Crystal record: Li2PbSnS2Se2 (P2)

Li2PbSnS2Se2 was modelled from Li2PbSnS2Se2 (C2) by rearranging the S and Se atoms into a pattern of space group P2.

Method
We optimised the atoms and lattice with plane-wave HSE06 in VASP, keeping the symmetry. For comparison we relaxed it with r2SCAN (VASP).

Computing times, on virtual CPUs of a shared Intel Xeon server
Method | k-points | One run
HSE06 (VASP) | 3×3×2 | 9 min on 16 CPUs
r2SCAN (VASP) | 4×4×3 | 5.2 min on 4 CPUs
r2SCAN+rVV10 (VASP) | 4×4×3 | 10 min on 1 CPU
PBE0 (VASP) | 2×2×2 | 2.9 min on 16 CPUs
One run is the wall time to compute the 16-atom cell from scratch, at fixed geometry with those k-points, plus any analysis of its bands, orbitals and charges, which differs between methods. Semilocal runs correct the energies, forces and stresses of HSE06 (VASP) for a coarse k-mesh, and a single run's time leaves them out.

A machine-learned potential finds that this structure, once disturbed, distorts and gains at least 8 meV per atom. Spin-orbit coupling is left out of the properties listed below, though the crystal holds Pb. The formation energy's elemental references include the S8 molecule. The HSE06 k-mesh is coarse, which can put its gap about 0.05 eV off.

Structure
The crystal is monoclinic (P2). Its primitive cell in fractional coordinates:
a, b, c = 6.814, 6.873, 8.217 Å; α, β, γ = 90°, 90.25°, 90°
Li 0.0107 0.0157 0.7478
Li 0.4889 0.4811 0.2496
Li 0.9893 0.0157 0.2522
Li 0.5111 0.4811 0.7504
S 0.2099 0.2804 0.3418
S 0.7901 0.2804 0.6582
S 0.3091 0.198 0.8211
S 0.6909 0.198 0.1789
Se 0.7226 0.7885 0.8302
Se 0.2774 0.7885 0.1698
Se 0.7897 0.6964 0.3195
Se 0.2103 0.6964 0.6805
Sn 0 0.4866 0.5
Sn 0.5 0.9991 0
Pb 0.5 0.0321 0.5
Pb 0 0.5322 0

Stability
The machine-learned potential PET-OMat-S relaxes the crystal into a higher symmetry, or very nearly so. In HSE06 another ordering, of space group P-421m, lies 14 meV/atom lower.

Properties
Method | Band gap (eV) | Formation energy (eV/atom) | Volume per atom (Å³) | Harmonic-mean hole mass (m_e)
HSE06 | 2.63 | −0.850 | 24.05 | n/a
r2SCAN | 2.15 | −0.919 | 24.07 | 0.69

In HSE06 the gap is indirect; the valence edge is mainly Se p. HLE16 in the program VASP disagrees on the harmonic-mean hole mass, giving 0.98 m_e. PBE0 typically makes a semiconductor's gap 0.5 eV too wide. The hybrid PBE0 in the program VASP disagrees on the band gap, giving 3.45 eV.